Relaxed structures: Zr2AuGe2

In Zr2AuGe2, one Zr atom in 12 was replaced by Sc, Ti or Hf. All runs used one cell of 30 atoms, in which the atoms and the lattice relaxed.

Zr2AuGe2 (P4/mbm), relaxed in PBEsol:
{"group": "P4/mbm", "cell": {"a": 6.806, "c": 3.876}, "sites": [["Au", "2b", 0, 0, 0.5], ["Ge", "4h", 0.1274, 0.3726, 0.5], ["Zr", "4g", 0.177, 0.677, 0]]}

Zr2AuGe2 (P4/mbm), relaxed in HSE06:
{"group": "P4/mbm", "cell": {"a": 6.853, "c": 3.895}, "sites": [["Au", "2b", 0, 0, 0.5], ["Ge", "4h", 0.1267, 0.3733, 0.5], ["Zr", "4g", 0.1777, 0.6777, 0]]}

Sc substituting for Zr in Zr2AuGe2 (P4/mbm), 1 in 12, relaxed in r2SCAN:
{"group": "Amm2", "cell": {"a": 11.745, "b": 9.691, "c": 9.703}, "sites": [["Au", "4e", 0.5, 0.2493, 0.2509], ["Au", "8f", 0.1625, 0.2479, 0.7491], ["Ge", "2b", 0.5, 0, 0.1267], ["Ge", "2b", 0.5, 0, 0.8742], ["Ge", "4c", 0.1668, 0, 0.8732], ["Ge", "4c", 0.1681, 0, 0.1273], ["Ge", "4e", 0.5, 0.1265, 0.5007], ["Ge", "8f", 0.1671, 0.1266, 0.4995], ["Sc", "2a", 0, 0, 0.6761], ["Zr", "2a", 0, 0, 0.3234], ["Zr", "4c", 0.3341, 0, 0.3215], ["Zr", "4c", 0.3355, 0, 0.6793], ["Zr", "4d", 0, 0.1751, 0.9999], ["Zr", "8f", 0.3336, 0.1791, 0]]}

Sc substituting for Zr in Zr2AuGe2 (P4/mbm), 1 in 12, relaxed in PBEsol:
{"group": "Amm2", "cell": {"a": 11.663, "b": 9.608, "c": 9.612}, "sites": [["Au", "4e", 0.5, 0.2496, 0.2505], ["Au", "8f", 0.1641, 0.2488, 0.7496], ["Ge", "2b", 0.5, 0, 0.1275], ["Ge", "2b", 0.5, 0, 0.8732], ["Ge", "4c", 0.1666, 0, 0.8719], ["Ge", "4c", 0.1679, 0, 0.1278], ["Ge", "4e", 0.5, 0.1274, 0.5004], ["Ge", "8f", 0.1669, 0.1274, 0.4999], ["Sc", "2a", 0, 0, 0.6755], ["Zr", "2a", 0, 0, 0.3243], ["Zr", "4c", 0.334, 0, 0.3227], ["Zr", "4c", 0.3351, 0, 0.6779], ["Zr", "4d", 0, 0.1745, 0.9999], ["Zr", "8f", 0.3335, 0.1778, 0.9999]]}

Sc substituting for Zr in Zr2AuGe2 (P4/mbm), 1 in 12, relaxed in HSE06:
{"group": "Amm2", "cell": {"a": 11.721, "b": 9.672, "c": 9.685}, "sites": [["Au", "4e", 0.5, 0.2493, 0.251], ["Au", "8f", 0.1631, 0.248, 0.749], ["Ge", "2b", 0.5, 0, 0.1269], ["Ge", "2b", 0.5, 0, 0.8743], ["Ge", "4c", 0.1671, 0, 0.8734], ["Ge", "4c", 0.1682, 0, 0.1274], ["Ge", "4e", 0.5, 0.1266, 0.5008], ["Ge", "8f", 0.1674, 0.1267, 0.4992], ["Sc", "2a", 0, 0, 0.6761], ["Zr", "2a", 0, 0, 0.3235], ["Zr", "4c", 0.3342, 0, 0.3217], ["Zr", "4c", 0.3358, 0, 0.679], ["Zr", "4d", 0, 0.1749, 0.9998], ["Zr", "8f", 0.3337, 0.1789, 0]]}

Ti substituting for Zr in Zr2AuGe2 (P4/mbm), 1 in 12, relaxed in r2SCAN:
{"group": "Amm2", "cell": {"a": 11.657, "b": 9.719, "c": 9.662}, "sites": [["Au", "4e", 0.5, 0.2489, 0.2495], ["Au", "8f", 0.1653, 0.2499, 0.2507], ["Ge", "2b", 0.5, 0, 0.1277], ["Ge", "2b", 0.5, 0, 0.8746], ["Ge", "4c", 0.1625, 0, 0.8675], ["Ge", "4c", 0.1656, 0, 0.1241], ["Ge", "4e", 0.5, 0.127, 0.4991], ["Ge", "8f", 0.1638, 0.1255, 0.504], ["Ti", "2a", 0, 0, 0.6788], ["Zr", "2a", 0, 0, 0.3231], ["Zr", "4c", 0.3307, 0, 0.3225], ["Zr", "4c", 0.3346, 0, 0.6781], ["Zr", "4d", 0, 0.1782, 0.9993], ["Zr", "8f", 0.3316, 0.1782, 0.9991]]}

Ti substituting for Zr in Zr2AuGe2 (P4/mbm), 1 in 12, relaxed in PBEsol:
{"group": "Amm2", "cell": {"a": 11.569, "b": 9.637, "c": 9.579}, "sites": [["Au", "4e", 0.5, 0.2491, 0.2495], ["Au", "8f", 0.165, 0.2496, 0.2508], ["Ge", "2b", 0.5, 0, 0.1285], ["Ge", "2b", 0.5, 0, 0.8738], ["Ge", "4c", 0.1625, 0, 0.8668], ["Ge", "4c", 0.1656, 0, 0.1249], ["Ge", "4e", 0.5, 0.1277, 0.4991], ["Ge", "8f", 0.1639, 0.1263, 0.5041], ["Ti", "2a", 0, 0, 0.6769], ["Zr", "2a", 0, 0, 0.3243], ["Zr", "4c", 0.3308, 0, 0.3236], ["Zr", "4c", 0.3345, 0, 0.677], ["Zr", "4d", 0, 0.1769, 0.9992], ["Zr", "8f", 0.3316, 0.177, 0.9991]]}

Ti substituting for Zr in Zr2AuGe2 (P4/mbm), 1 in 12, relaxed in HSE06:
{"group": "Amm2", "cell": {"a": 11.628, "b": 9.699, "c": 9.641}, "sites": [["Au", "4e", 0.5, 0.249, 0.2496], ["Au", "8f", 0.1655, 0.2497, 0.2506], ["Ge", "2b", 0.5, 0, 0.1277], ["Ge", "2b", 0.5, 0, 0.8743], ["Ge", "4c", 0.1624, 0, 0.8673], ["Ge", "4c", 0.1654, 0, 0.1242], ["Ge", "4e", 0.5, 0.127, 0.4993], ["Ge", "8f", 0.1638, 0.1256, 0.5038], ["Ti", "2a", 0, 0, 0.679], ["Zr", "2a", 0, 0, 0.3234], ["Zr", "4c", 0.3308, 0, 0.3232], ["Zr", "4c", 0.3344, 0, 0.6775], ["Zr", "4d", 0, 0.1781, 0.9994], ["Zr", "8f", 0.3315, 0.1775, 0.9992]]}

Hf substituting for Zr in Zr2AuGe2 (P4/mbm), 1 in 12, relaxed in r2SCAN:
{"group": "Amm2", "cell": {"a": 11.695, "b": 9.713, "c": 9.704}, "sites": [["Au", "4e", 0.5, 0.2498, 0.25], ["Au", "8f", 0.1645, 0.2493, 0.7499], ["Ge", "2b", 0.5, 0, 0.127], ["Ge", "2b", 0.5, 0, 0.8739], ["Ge", "4c", 0.1663, 0, 0.8726], ["Ge", "4c", 0.1664, 0, 0.1263], ["Ge", "4e", 0.5, 0.1266, 0.4997], ["Ge", "8f", 0.1664, 0.1263, 0.5007], ["Hf", "2a", 0, 0, 0.6777], ["Zr", "2a", 0, 0, 0.3223], ["Zr", "4c", 0.3326, 0, 0.3216], ["Zr", "4c", 0.3339, 0, 0.6783], ["Zr", "4d", 0, 0.178, 0.9998], ["Zr", "8f", 0.3329, 0.1784, 0]]}

Hf substituting for Zr in Zr2AuGe2 (P4/mbm), 1 in 12, relaxed in PBEsol:
{"group": "Amm2", "cell": {"a": 11.611, "b": 9.628, "c": 9.621}, "sites": [["Au", "4e", 0.5, 0.2499, 0.25], ["Au", "8f", 0.1651, 0.2495, 0.7499], ["Ge", "2b", 0.5, 0, 0.1277], ["Ge", "2b", 0.5, 0, 0.8731], ["Ge", "4c", 0.1664, 0, 0.872], ["Ge", "4c", 0.1664, 0, 0.1272], ["Ge", "4e", 0.5, 0.1275, 0.4998], ["Ge", "8f", 0.1665, 0.1272, 0.5005], ["Hf", "2a", 0, 0, 0.6767], ["Zr", "2a", 0, 0, 0.3233], ["Zr", "4c", 0.3328, 0, 0.3229], ["Zr", "4c", 0.3338, 0, 0.6771], ["Zr", "4d", 0, 0.177, 0.9998], ["Zr", "8f", 0.333, 0.1772, 0]]}

Hf substituting for Zr in Zr2AuGe2 (P4/mbm), 1 in 12, relaxed in HSE06:
{"group": "Amm2", "cell": {"a": 11.675, "b": 9.691, "c": 9.687}, "sites": [["Au", "4e", 0.5, 0.2499, 0.25], ["Au", "8f", 0.165, 0.2494, 0.7499], ["Ge", "2b", 0.5, 0, 0.127], ["Ge", "2b", 0.5, 0, 0.8738], ["Ge", "4c", 0.1665, 0, 0.1266], ["Ge", "4c", 0.1666, 0, 0.8729], ["Ge", "4e", 0.5, 0.1267, 0.4998], ["Ge", "8f", 0.1666, 0.1265, 0.5003], ["Hf", "2a", 0, 0, 0.6773], ["Zr", "2a", 0, 0, 0.3226], ["Zr", "4c", 0.3329, 0, 0.3221], ["Zr", "4c", 0.3339, 0, 0.6778], ["Zr", "4d", 0, 0.1775, 0.9999], ["Zr", "8f", 0.3331, 0.1779, 0.0001]]}
